Relaxed structures: AlN

One point defect at a time was put into AlN: N vacancy; Al interstitial. The perfect cell has 48 atoms. Its lattice was held, and the atoms relaxed.

A neutral N vacancy in AlN (P63mc), 48-atom cell, spin-polarized, relaxed in PBE (VASP):
{"group": "R3", "cell": {"a": 10.838, "c": 15.049}, "sites": [["Al", "3a", 0, 0, 0.0056], ["Al", "3a", 0, 0, 0.3348], ["Al", "3a", 0, 0, 0.6679], ["Al", "9b", 0.0004, 0.8325, 0.5005], ["Al", "9b", 0.0004, 0.3325, 0.8331], ["Al", "9b", 0.0006, 0.5, 0.9999], ["Al", "9b", 0.0006, 0.8398, 0.8304], ["Al", "9b", 0.002, 0.5012, 0.6677], ["Al", "9b", 0.1657, 0.6676, 0.8357], ["Al", "9b", 0.1679, 0.336, 0.6658], ["N", "3a", 0, 0, 0.2075], ["N", "3a", 0, 0, 0.5394], ["N", "9b", 0, 0.499, 0.8731], ["N", "9b", 0.0003, 0.3334, 0.7062], ["N", "9b", 0.001, 0.8319, 0.7031], ["N", "9b", 0.0045, 0.5023, 0.5405], ["N", "9b", 0.1659, 0.6672, 0.7095], ["N", "9b", 0.1666, 0.6671, 0.0397], ["N", "9b", 0.1688, 0.8308, 0.5386]]}

A neutral Al interstitial in AlN (P63mc), 48-atom cell, spin-polarized, relaxed in PBE (VASP):
49
Lattice="6.2572 0 5.0165 -3.1286 5.4189 5.0165 -3.1286 -5.4189 5.0165" pbc="T T T"
Al -1.982 2.941 3.913
N -0.026 -1.754 4.411
N 1.489 0.947 4.409
N -1.672 1.024 4.506
Al -0.012 -3.555 4.977
Al -1.599 -0.882 4.974
Al 1.555 -0.881 4.972
Al 4.744 -0.904 5.1
Al 0.013 1.8 5.115
N -3.029 3.531 5.317
Al -3.328 1.605 5.393
Al -1.505 4.727 5.39
N 3.04 1.74 6.69
N -3.104 -3.632 6.84
N 0.002 -3.596 6.918
N -1.609 -0.904 6.917
N 1.53 -0.885 6.911
N 4.634 -0.813 7.021
N -0.044 1.829 6.977
N -3.201 1.703 7.218
N -1.468 4.591 7.206
Al -3.234 -1.81 7.369
Al 4.636 1.007 7.428
Al -3.14 3.626 7.425
Al -0.031 -1.793 7.454
Al 3.111 -1.788 7.48
Al 1.563 0.938 7.464
Al -1.577 -4.431 7.562
Al -1.578 0.88 7.581
Al 0.066 3.621 7.621
N 1.573 -4.557 9.373
N -3.297 -1.788 9.444
N -0.061 -1.8 9.378
N 3.112 -1.808 9.375
N 1.536 0.956 9.359
N -4.718 0.913 9.514
N -1.569 0.921 9.463
N 0.049 3.622 9.514
Al 1.547 -0.87 9.83
Al -0.016 -3.651 9.88
Al -1.649 -0.89 9.937
Al 3.096 -3.597 9.98
Al -0.009 1.807 10.047
N 1.622 -0.765 11.661
N -1.637 -0.893 11.806
N 0.002 1.805 11.949
Al 0.012 -1.776 12.075
Al -1.564 0.874 12.482
Al 1.47 0.811 12.649
